Relaxed structures: Ta2Nb5

The outermost plane of Ta on both faces of a (0001) film of Ta2Nb5 was replaced by Ti, V or Mo. The film has 14 atoms in its cell. They relaxed, at the in-plane lattice that an earlier step gave it.

A (0001) film of Ta2Nb5, about 13 Å thick ({111} on the underlying cubic axes), relaxed in PBEsol:
14
Lattice="4.6294 0 0 -2.3147 4.0091 0 0 0 25.2944" pbc="T T F"
Ta 2.315 1.336 6.85
Nb 0 2.673 7.539
Nb 0 0 8.328
Nb 2.315 1.336 9.407
Nb 0 2.673 10.279
Nb 0 0 11.238
Ta 2.315 1.336 12.211
Ta 0 2.673 13.083
Nb 0 0 14.056
Nb 2.315 1.336 15.015
Nb 0 2.673 15.887
Nb 0 0 16.966
Nb 2.315 1.336 17.756
Ta 0 2.673 18.445

A (0001) film of Ta2Nb5, about 13 Å thick ({111} on the underlying cubic axes), relaxed in r2SCAN:
14
Lattice="4.6294 0 0 -2.3147 4.0091 0 0 0 25.2944" pbc="T T F"
Ta 2.315 1.336 6.722
Nb 0 2.673 7.421
Nb 0 0 8.216
Nb 2.315 1.336 9.339
Nb 0 2.673 10.221
Nb 0 0 11.201
Ta 2.315 1.336 12.206
Ta 0 2.673 13.088
Nb 0 0 14.093
Nb 2.315 1.336 15.073
Nb 0 2.673 15.956
Nb 0 0 17.078
Nb 2.315 1.336 17.874
Ta 0 2.673 18.572

A (0001) film of Ta2Nb5, about 13 Å thick ({111} on the underlying cubic axes), with Ti for the outermost Ta, relaxed in PBEsol:
14
Lattice="4.6294 0 0 -2.3147 4.0091 0 0 0 24.5949" pbc="T T F"
Ti 2.315 1.336 6.456
Nb 0 2.673 7.247
Nb 0 0 8.025
Nb 2.315 1.336 9.01
Nb 0 2.673 9.944
Nb 0 0 10.888
Ta 2.315 1.336 11.84
Ta 0 2.673 12.755
Nb 0 0 13.707
Nb 2.315 1.336 14.651
Nb 0 2.673 15.585
Nb 0 0 16.57
Nb 2.315 1.336 17.348
Ti 0 2.673 18.139

A (0001) film of Ta2Nb5, about 13 Å thick ({111} on the underlying cubic axes), with Ti for the outermost Ta, relaxed in r2SCAN:
14
Lattice="4.6294 0 0 -2.3147 4.0091 0 0 0 24.5949" pbc="T T F"
Ti 2.315 1.336 6.307
Nb 0 2.673 7.122
Nb 0 0 7.907
Nb 2.315 1.336 8.944
Nb 0 2.673 9.887
Nb 0 0 10.854
Ta 2.315 1.336 11.845
Ta 0 2.673 12.75
Nb 0 0 13.741
Nb 2.315 1.336 14.708
Nb 0 2.673 15.651
Nb 0 0 16.688
Nb 2.315 1.336 17.473
Ti 0 2.673 18.288

A (0001) film of Ta2Nb5, about 13 Å thick ({111} on the underlying cubic axes), with V for the outermost Ta, spin-polarized, relaxed in PBEsol:
14
Lattice="4.6294 0 0 -2.3147 4.0091 0 0 0 24.5949" pbc="T T F"
V 2.315 1.336 6.683
Nb 0 2.673 7.242
Nb 0 0 8.039
Nb 2.315 1.336 9.025
Nb 0 2.673 9.973
Nb 0 0 10.9
Ta 2.315 1.336 11.814
Ta 0 2.673 12.781
Nb 0 0 13.695
Nb 2.315 1.336 14.622
Nb 0 2.673 15.57
Nb 0 0 16.556
Nb 2.315 1.336 17.352
V 0 2.673 17.912

A (0001) film of Ta2Nb5, about 13 Å thick ({111} on the underlying cubic axes), with V for the outermost Ta, spin-polarized, relaxed in r2SCAN (doubtful):
14
Lattice="4.6294 0 0 -2.3147 4.0091 0 0 0 24.5949" pbc="T T F"
V 2.315 1.336 6.334
Nb 0 2.673 7.101
Nb 0 0 7.933
Nb 2.315 1.336 8.92
Nb 0 2.673 9.915
Nb 0 0 10.879
Ta 2.315 1.336 11.824
Ta 0 2.673 12.771
Nb 0 0 13.716
Nb 2.315 1.336 14.68
Nb 0 2.673 15.675
Nb 0 0 16.662
Nb 2.315 1.336 17.494
V 0 2.673 18.261

A (0001) film of Ta2Nb5, about 13 Å thick ({111} on the underlying cubic axes), with Mo for the outermost Ta, relaxed in PBEsol:
14
Lattice="4.6294 0 0 -2.3147 4.0091 0 0 0 24.5949" pbc="T T F"
Mo 2.315 1.336 6.594
Nb 0 2.673 7.194
Nb 0 0 7.986
Nb 2.315 1.336 9.036
Nb 0 2.673 9.954
Nb 0 0 10.89
Ta 2.315 1.336 11.851
Ta 0 2.673 12.744
Nb 0 0 13.705
Nb 2.315 1.336 14.641
Nb 0 2.673 15.559
Nb 0 0 16.609
Nb 2.315 1.336 17.401
Mo 0 2.673 18.001

A (0001) film of Ta2Nb5, about 13 Å thick ({111} on the underlying cubic axes), with Mo for the outermost Ta, relaxed in r2SCAN:
14
Lattice="4.6294 0 0 -2.3147 4.0091 0 0 0 24.5949" pbc="T T F"
Mo 2.315 1.336 6.494
Nb 0 2.673 7.099
Nb 0 0 7.902
Nb 2.315 1.336 8.968
Nb 0 2.673 9.909
Nb 0 0 10.864
Ta 2.315 1.336 11.836
Ta 0 2.673 12.759
Nb 0 0 13.731
Nb 2.315 1.336 14.686
Nb 0 2.673 15.627
Nb 0 0 16.693
Nb 2.315 1.336 17.496
Mo 0 2.673 18.101
